TiRuWN3 (Pm)

TiRuWN3 was built from TiTaWN3 (Pm; itself made from WN by substitution) by replacing Ta by Ru.

Method
Structure relaxed by r2SCAN in the program VASP. Also run on that structure: LDA (GPAW). Relaxed separately: PBEsol (VASP) and the machine-learned potential MACE-MPA-0.

Computing times, on virtual CPUs of a shared Intel Xeon server
Method | k-points | One run
r2SCAN (VASP) | 6×12×5 | not given
r2SCAN (GPAW) | 6×12×5 | 14 min on 8 CPUs
PBEsol (VASP) | 6×12×5 | not given
LDA (GPAW) | 6×12×5 | 5.8 min on 8 CPUs
r2SCAN+rVV10 (VASP) | 6×12×5 | not given
MACE-MPA-0 | n/a | under 1 s on 1 CPU
One run is the wall time to compute the 12-atom cell from scratch, at fixed geometry with those k-points, plus any analysis of its bands, orbitals and charges, which differs between methods.

The density of states is a broadened average over interpolated bands, and can be 20% or more from the value at the Fermi level itself.

Properties
Method | Formation energy (eV/atom) | Volume per atom (Å³) | Bulk modulus (GPa) | Density of states within 0.4 eV of E_F (states/eV per atom)
r2SCAN | −0.571 | 10.20 | n/a | 0.39
PBEsol | −0.624 | 9.89 | n/a | 0.44
MACE-MPA-0 | −0.517 | 10.12 | 214 | n/a
LDA | n/a | n/a | n/a | 0.44

It has no band gap in r2SCAN, and the states at the Fermi level are mainly Ru d and Ti d.

Stability
At 0 K, MACE-MPA-0 finds no imaginary vibration in a supercell of 24 atoms.

Structure
The crystal is monoclinic (Pm). Its primitive cell in fractional coordinates:
a, b, c = 5.63, 2.861, 7.68 Å; α, β, γ = 90°, 98.47°, 90°
N 0.1894 0.5 0.9639
N 0.3947 0 0.7286
N 0.7556 0.5 0.5943
N 0.1003 0 0.4488
N 0.44 0.5 0.2863
N 0.8167 0 0.1368
Ti 0.4812 0 0.4928
Ti 0.8423 0.5 0.3392
Ru 0.753 0 0.8052
Ru 0.5649 0.5 0.0381
W 0.1382 0.5 0.6727
W 0.1904 0 0.16